Monoclinic BaCoSi from first principles

The starting structure is that of PrPdSi (P21/c), with Pd replaced by Co, and Pr replaced by Ba.

Method
VASP relaxed the atoms and the lattice in PBE, with PBE PAW potentials (Si, Co, Ba_sv_GW), a 520 eV cutoff, Gaussian smearing of 0.1 eV and 2×4×4 k-points along the computed cell's own vectors. The spins are collinear and spin–orbit coupling is left out, so no moment has an orbital part. An atom's moment is the part within a sphere round it, so the atoms' moments needn't add up to the cell's. In a test, a search of spin orders like the one below ended with antiparallel spins for three in four known antiferromagnets, and with parallel ones for seven in eight ferromagnets.

Computing times, on virtual CPUs of a shared Intel Xeon server
Method | k-points | Work | Runs | Total CPU time
PBE (VASP) | 2×4×4 | 1 cell of 24 atoms, relaxed | 4 | 10 h
A total includes any relaxation, mostly from another method's geometry, and further runs for band edges, spin states, other properties or references, whose cells and meshes can differ.

The atoms moved far, or the cell changed much in shape, as it relaxed. So its bonds may not be those of the starting structure. The PBE formation energy is against the pure elements, each relaxed by the same method, and has no fitted corrections. In a test on known compounds, such values lay typically 0.05 eV per atom from measured enthalpies, and over 0.18 in one case of ten. It doesn't show whether the crystal is stable against other compounds.

Results
Property | Method and value
Net spin moment of the 24-atom cell | PBE gives 0.00 μB
Formation energy | PBE gives −0.145 eV/atom
Volume | PBE gives 25.12 Å³ per atom

In PBE the state given has no atom with a moment of 0.1 μB or more, and no gap or one of under 0.1 eV. Its spins started with sizes of 2.5 μB on Co. The crystal was first relaxed from a start with parallel spins, and two other patterns of signs were then tried at that geometry. The first state is the one given. The nearest other had antiparallel spins that cancel, and lay within 1 meV per atom of Co of it, above or below. So small a difference leaves the true order open. The relaxation kept the symmetry of the atoms and their starting spins. Any distortions of under 0.02 Å were then averaged out.

Structure
The crystal is monoclinic (P21/c). Its 24-atom cell in extended XYZ format, in Å:
24
Lattice="12.3263 0 -0.6815 0 6.6311 0 -0.8132 0 7.4208" pbc="T T T"
Si 5.284 2.538 -0.127
Si 6.636 5.853 3.156
Si 6.229 4.094 6.866
Si 4.877 0.778 3.583
Si 11.374 1.004 0.496
Si 0.546 4.32 2.533
Si 0.139 5.627 6.244
Si 10.967 2.311 4.206
Co 11.022 0.717 5.754
Co 0.085 4.033 4.695
Co 0.491 5.914 0.985
Co 11.428 2.599 2.044
Co 3.937 1.272 5.537
Co 7.17 4.587 4.912
Co 7.577 5.359 1.202
Co 4.343 2.044 1.827
Ba 7.612 2.588 2.485
Ba 4.308 5.903 0.544
Ba 3.901 4.043 4.254
Ba 7.205 0.728 6.196
Ba 10.099 5.831 3.113
Ba 1.821 2.516 -0.084
Ba 1.414 0.8 3.627
Ba 9.692 4.115 6.823

Spin moments in μB, in the same order of atoms:
PBE: 0.00 0.00 0.00 0.00 0.00 0.00 0.00 0.00 0.00 0.00 0.00 0.00 0.00 0.00 0.00 0.00 0.00 0.00 0.00 0.00 0.00 0.00 0.00 0.00